Relaxed structures: In2AlGaO6

Biaxial strain was applied to In2AlGaO6 in the (100) plane. Positive strain is tensile. Indices refer to the conventional cell of the ordered crystal (Cm). The atoms and the rest of the lattice relaxed, so that the only stress is the imposed one.

In2AlGaO6 (Cm), -1.5% biaxial strain in the (100) plane, relaxed in PBEsol (Quantum ESPRESSO):
{"group": "Cm", "cell": {"a": 13.09, "b": 3.149, "c": 5.871, "beta": 100.48}, "sites": [["Al", "2a", 0.0868, 0, 0.7881], ["Ga", "2a", 0.4141, 0.5, 0.2094], ["In", "2a", 0.1556, 0.5, 0.3093], ["In", "2a", 0.3464, 0, 0.6893], ["O", "2a", 0.0174, 0.5, 0.7495], ["O", "2a", 0.1547, 0, 0.0757], ["O", "2a", 0.1696, 0, 0.5746], ["O", "2a", 0.3276, 0.5, 0.4296], ["O", "2a", 0.3394, 0.5, 0.9162], ["O", "2a", 0.4884, 0, 0.2584]]}

In2AlGaO6 (Cm), -3% biaxial strain in the (100) plane, relaxed in PBEsol (Quantum ESPRESSO):
{"group": "Cm", "cell": {"a": 13.247, "b": 3.101, "c": 5.782, "beta": 99.41}, "sites": [["Al", "2a", 0.084, 0, 0.7845], ["Ga", "2a", 0.4173, 0.5, 0.2126], ["In", "2a", 0.1578, 0.5, 0.3064], ["In", "2a", 0.3442, 0, 0.692], ["O", "2a", 0.0141, 0.5, 0.7482], ["O", "2a", 0.155, 0, 0.0682], ["O", "2a", 0.1698, 0, 0.5744], ["O", "2a", 0.3273, 0.5, 0.4292], ["O", "2a", 0.3385, 0.5, 0.9246], ["O", "2a", 0.492, 0, 0.2598]]}

In2AlGaO6 (Cm), -4.5% biaxial strain in the (100) plane, relaxed in PBEsol (Quantum ESPRESSO):
{"group": "Cm", "cell": {"a": 13.399, "b": 3.053, "c": 5.693, "beta": 98.2}, "sites": [["Al", "2a", 0.081, 0, 0.7803], ["Ga", "2a", 0.4206, 0.5, 0.2164], ["In", "2a", 0.1606, 0.5, 0.302], ["In", "2a", 0.3415, 0, 0.6962], ["O", "2a", 0.0105, 0.5, 0.7473], ["O", "2a", 0.1552, 0, 0.0588], ["O", "2a", 0.1697, 0, 0.5729], ["O", "2a", 0.3273, 0.5, 0.43], ["O", "2a", 0.3378, 0.5, 0.9352], ["O", "2a", 0.4959, 0, 0.2609]]}

In2AlGaO6 (Cm), -4.5% biaxial strain in the (100) plane, other dimensions held, relaxed in PBEsol (Quantum ESPRESSO):
{"group": "Cm", "cell": {"a": 12.888, "b": 3.053, "c": 5.692, "beta": 100.98}, "sites": [["Al", "2a", 0.0833, 0, 0.7765], ["Ga", "2a", 0.4179, 0.5, 0.221], ["In", "2a", 0.1613, 0.5, 0.2972], ["In", "2a", 0.3415, 0, 0.7041], ["O", "2a", 0.0112, 0.5, 0.7452], ["O", "2a", 0.1611, 0, 0.0596], ["O", "2a", 0.1683, 0, 0.5673], ["O", "2a", 0.3301, 0.5, 0.4388], ["O", "2a", 0.3303, 0.5, 0.9349], ["O", "2a", 0.495, 0, 0.2554]]}
